Relaxed structures: SnSi3C2Ge2

In SnSi3C2Ge2, every Si atom was replaced by Hf or Pb. Each began in the structure of SnSi3C2Ge2, and the atoms and the lattice relaxed within its symmetry.

SnSi3C2Ge2 (Pmm2), relaxed in PBEsol (GPAW):
{"group": "Pmm2", "cell": {"a": 3.192, "b": 3.792, "c": 10.799}, "sites": [["C", "1b", 0, 0.5, 0.1456], ["C", "1b", 0, 0.5, 0.6127], ["Ge", "1c", 0.5, 0, 0.3723], ["Ge", "1c", 0.5, 0, 0.839], ["Si", "1a", 0, 0, 0.5438], ["Si", "1d", 0.5, 0.5, 0.2407], ["Si", "1d", 0.5, 0.5, 0.7083], ["Sn", "1a", 0, 0, 0.0377]]}
